Relaxed structures: TiPtGe

In TiPtGe, one Ge atom in 8 was replaced by Ru or Ir. All runs used one cell of 24 atoms, in which the atoms and the lattice relaxed.

TiPtGe (F-43m), relaxed in vdW-DF2 (VASP):
{"group": "F-43m", "cell": {"a": 6.143}, "sites": [["Ge", "4b", 0, 0, 0.5], ["Pt", "4d", 0.25, 0.25, 0.75], ["Ti", "4a", 0, 0, 0]]}

Ru substituting for Ge in TiPtGe (F-43m), 1 in 8, relaxed in r2SCAN (VASP):
{"group": "F-43m", "cell": {"a": 11.925}, "sites": [["Ge", "4c", 0.25, 0.25, 0.25], ["Ge", "24f", 0, 0, 0.2491], ["Pt", "16e", 0.123, 0.123, 0.623], ["Pt", "16e", 0.1252, 0.1252, 0.1252], ["Ru", "4d", 0.25, 0.25, 0.75], ["Ti", "4a", 0, 0, 0], ["Ti", "4b", 0, 0, 0.5], ["Ti", "24g", 0.0009, 0.25, 0.75]]}

Ru substituting for Ge in TiPtGe (F-43m), 1 in 8, relaxed in PBEsol (VASP):
{"group": "F-43m", "cell": {"a": 11.86}, "sites": [["Ge", "4c", 0.25, 0.25, 0.25], ["Ge", "24f", 0, 0, 0.249], ["Pt", "16e", 0.123, 0.123, 0.623], ["Pt", "16e", 0.1252, 0.1252, 0.1252], ["Ru", "4d", 0.25, 0.25, 0.75], ["Ti", "4a", 0, 0, 0], ["Ti", "4b", 0, 0, 0.5], ["Ti", "24g", 0.0012, 0.25, 0.75]]}

Ru substituting for Ge in TiPtGe (F-43m), 1 in 8, relaxed in vdW-DF2 (VASP):
{"group": "F-43m", "cell": {"a": 12.311}, "sites": [["Ge", "4c", 0.25, 0.25, 0.25], ["Ge", "24f", 0, 0, 0.2488], ["Pt", "16e", 0.1229, 0.1229, 0.6229], ["Pt", "16e", 0.1252, 0.1252, 0.1252], ["Ru", "4d", 0.25, 0.25, 0.75], ["Ti", "4a", 0, 0, 0], ["Ti", "4b", 0, 0, 0.5], ["Ti", "24g", 0.0015, 0.25, 0.75]]}

Ir substituting for Ge in TiPtGe (F-43m), 1 in 8, spin-polarized, relaxed in r2SCAN (VASP):
{"group": "F-43m", "cell": {"a": 11.927}, "sites": [["Ge", "4c", 0.25, 0.25, 0.25], ["Ge", "24f", 0, 0, 0.2485], ["Ir", "4d", 0.25, 0.25, 0.75], ["Pt", "16e", 0.1213, 0.1213, 0.6213], ["Pt", "16e", 0.1252, 0.1252, 0.1252], ["Ti", "4a", 0, 0, 0], ["Ti", "4b", 0, 0, 0.5], ["Ti", "24g", 0.0018, 0.25, 0.75]]}

Ir substituting for Ge in TiPtGe (F-43m), 1 in 8, spin-polarized, relaxed in PBEsol (VASP):
{"group": "F-43m", "cell": {"a": 11.862}, "sites": [["Ge", "4c", 0.25, 0.25, 0.25], ["Ge", "24f", 0, 0, 0.2484], ["Ir", "4d", 0.25, 0.25, 0.75], ["Pt", "16e", 0.1214, 0.1214, 0.6214], ["Pt", "16e", 0.1252, 0.1252, 0.1252], ["Ti", "4a", 0, 0, 0], ["Ti", "4b", 0, 0, 0.5], ["Ti", "24g", 0.002, 0.25, 0.75]]}

Ir substituting for Ge in TiPtGe (F-43m), 1 in 8, spin-polarized, relaxed in vdW-DF2 (VASP):
{"group": "F-43m", "cell": {"a": 12.315}, "sites": [["Ge", "4c", 0.25, 0.25, 0.25], ["Ge", "24f", 0, 0, 0.2481], ["Ir", "4d", 0.25, 0.25, 0.75], ["Pt", "16e", 0.1211, 0.1211, 0.6211], ["Pt", "16e", 0.1253, 0.1253, 0.1253], ["Ti", "4a", 0, 0, 0], ["Ti", "4b", 0, 0, 0.5], ["Ti", "24g", 0.0023, 0.25, 0.75]]}
